Relaxed structures: SrAg4AsSb

One point defect at a time was put into SrAg4AsSb: As vacancy; Sr vacancy; Ag vacancy (6-fold site). The perfect cell has 28 atoms. Its lattice was held, and the atoms relaxed.

A neutral As vacancy in SrAg4AsSb (R3m), 28-atom cell, relaxed in PBEsol (VASP):
{"group": "R3m", "cell": {"a": 9.198, "c": 24.466}, "sites": [["Ag", "3a", 0, 0, 0.1471], ["Ag", "3a", 0, 0, 0.4433], ["Ag", "3a", 0, 0, 0.5791], ["Ag", "3a", 0, 0, 0.7713], ["Ag", "9b", 0.0101, 0.5051, 0.558], ["Ag", "9b", 0.1717, 0.3433, 0.1925], ["Ag", "9b", 0.1722, 0.3444, 0.7682], ["Ag", "9b", 0.1725, 0.345, 0.4797], ["As", "9b", 0.1677, 0.3354, 0.0828], ["Sb", "3a", 0, 0, 0.2573], ["Sb", "9b", 0.1686, 0.3373, 0.5934], ["Sr", "3a", 0, 0, 0.0076], ["Sr", "9b", 0.0054, 0.5027, 0.0085]]}

A neutral Sr vacancy in SrAg4AsSb (R3m), 28-atom cell, relaxed in PBEsol (VASP):
{"group": "R3m", "cell": {"a": 9.198, "c": 24.466}, "sites": [["Ag", "3a", 0, 0, 0.1371], ["Ag", "3a", 0, 0, 0.4375], ["Ag", "3a", 0, 0, 0.568], ["Ag", "3a", 0, 0, 0.8555], ["Ag", "9b", 0.1667, 0.3334, 0.7638], ["Ag", "9b", 0.1673, 0.3346, 0.4762], ["Ag", "9b", 0.1675, 0.3349, 0.8927], ["Ag", "9b", 0.1703, 0.3407, 0.1892], ["As", "3a", 0, 0, 0.745], ["As", "9b", 0.0015, 0.5007, 0.7475], ["Sb", "3a", 0, 0, 0.2537], ["Sb", "9b", 0.1715, 0.343, 0.5912], ["Sr", "9b", 0.0049, 0.5024, 0.0053]]}

A neutral Ag vacancy (6-fold site) in SrAg4AsSb (R3m), 28-atom cell, relaxed in PBEsol (VASP):
{"group": "R3m", "cell": {"a": 9.198, "c": 24.466}, "sites": [["Ag", "3a", 0, 0, 0.1459], ["Ag", "3a", 0, 0, 0.4369], ["Ag", "3a", 0, 0, 0.8623], ["Ag", "9b", 0.1677, 0.3354, 0.8962], ["Ag", "9b", 0.1703, 0.3406, 0.7652], ["Ag", "9b", 0.1735, 0.3469, 0.4737], ["Ag", "9b", 0.1783, 0.3566, 0.1889], ["As", "3a", 0, 0, 0.748], ["As", "9b", 0.0006, 0.5003, 0.7457], ["Sb", "3a", 0, 0, 0.258], ["Sb", "9b", 0.0198, 0.5099, 0.2526], ["Sr", "3a", 0, 0, 0.0027], ["Sr", "9b", 0.1667, 0.3334, 0.3385]]}
